Relaxed structures: SrNbO3

Biaxial strain was applied to SrNbO3 in the (111) plane. Positive strain is tensile. The atoms and the rest of the lattice relaxed, so that the only stress is the imposed one.

SrNbO3 (Pm-3m), -0.8% biaxial strain in the (111) plane, relaxed in r2SCAN (VASP):
{"group": "R-3m", "cell": {"a": 5.665, "c": 7.054}, "sites": [["Nb", "3b", 0, 0, 0.5], ["O", "9e", 0, 0.5, 0], ["Sr", "3a", 0, 0, 0]]}

SrNbO3 (Pm-3m), -0.8% biaxial strain in the (111) plane, relaxed in PBEsol (VASP):
{"group": "R-3m", "cell": {"a": 5.637, "c": 7.022}, "sites": [["Nb", "3b", 0, 0, 0.5], ["O", "9e", 0, 0.5, 0], ["Sr", "3a", 0, 0, 0]]}

SrNbO3 (Pm-3m), -0.8% biaxial strain in the (111) plane, relaxed in TM (VASP):
{"group": "R-3m", "cell": {"a": 5.671, "c": 7.064}, "sites": [["Nb", "3b", 0, 0, 0.5], ["O", "9e", 0, 0.5, 0], ["Sr", "3a", 0, 0, 0]]}

SrNbO3 (Pm-3m), +0.8% biaxial strain in the (111) plane, relaxed in r2SCAN (VASP):
{"group": "R-3m", "cell": {"a": 5.757, "c": 6.937}, "sites": [["Nb", "3b", 0, 0, 0.5], ["O", "9e", 0, 0.5, 0], ["Sr", "3a", 0, 0, 0]]}

SrNbO3 (Pm-3m), +0.8% biaxial strain in the (111) plane, relaxed in PBEsol (VASP):
{"group": "R-3m", "cell": {"a": 5.728, "c": 6.9}, "sites": [["Nb", "3b", 0, 0, 0.5], ["O", "9e", 0, 0.5, 0], ["Sr", "3a", 0, 0, 0]]}

SrNbO3 (Pm-3m), +0.8% biaxial strain in the (111) plane, relaxed in TM (VASP):
{"group": "R-3m", "cell": {"a": 5.763, "c": 6.943}, "sites": [["Nb", "3b", 0, 0, 0.5], ["O", "9e", 0, 0.5, 0], ["Sr", "3a", 0, 0, 0]]}

SrNbO3 (Pm-3m), +1.6% biaxial strain in the (111) plane, relaxed in r2SCAN (VASP):
{"group": "R-3m", "cell": {"a": 5.802, "c": 6.882}, "sites": [["Nb", "3b", 0, 0, 0.5], ["O", "9e", 0, 0.5, 0], ["Sr", "3a", 0, 0, 0]]}

SrNbO3 (Pm-3m), +1.6% biaxial strain in the (111) plane, relaxed in PBEsol (VASP):
{"group": "R-3m", "cell": {"a": 5.773, "c": 6.842}, "sites": [["Nb", "3b", 0, 0, 0.5], ["O", "9e", 0, 0.5, 0], ["Sr", "3a", 0, 0, 0]]}

SrNbO3 (Pm-3m), +1.6% biaxial strain in the (111) plane, relaxed in TM (VASP):
{"group": "R-3m", "cell": {"a": 5.809, "c": 6.886}, "sites": [["Nb", "3b", 0, 0, 0.5], ["O", "9e", 0, 0.5, 0], ["Sr", "3a", 0, 0, 0]]}

SrNbO3 (Pm-3m), +1.6% biaxial strain in the (111) plane, other dimensions held, relaxed in r2SCAN (VASP):
{"group": "R-3m", "cell": {"a": 5.802, "c": 6.995}, "sites": [["Nb", "3b", 0, 0, 0.5], ["O", "9e", 0, 0.5, 0], ["Sr", "3a", 0, 0, 0]]}

SrNbO3 (Pm-3m), +1.6% biaxial strain in the (111) plane, other dimensions held, relaxed in PBEsol (VASP):
{"group": "R-3m", "cell": {"a": 5.773, "c": 6.959}, "sites": [["Nb", "3b", 0, 0, 0.5], ["O", "9e", 0, 0.5, 0], ["Sr", "3a", 0, 0, 0]]}

SrNbO3 (Pm-3m), +1.6% biaxial strain in the (111) plane, other dimensions held, relaxed in TM (VASP):
{"group": "R-3m", "cell": {"a": 5.809, "c": 7.002}, "sites": [["Nb", "3b", 0, 0, 0.5], ["O", "9e", 0, 0.5, 0], ["Sr", "3a", 0, 0, 0]]}
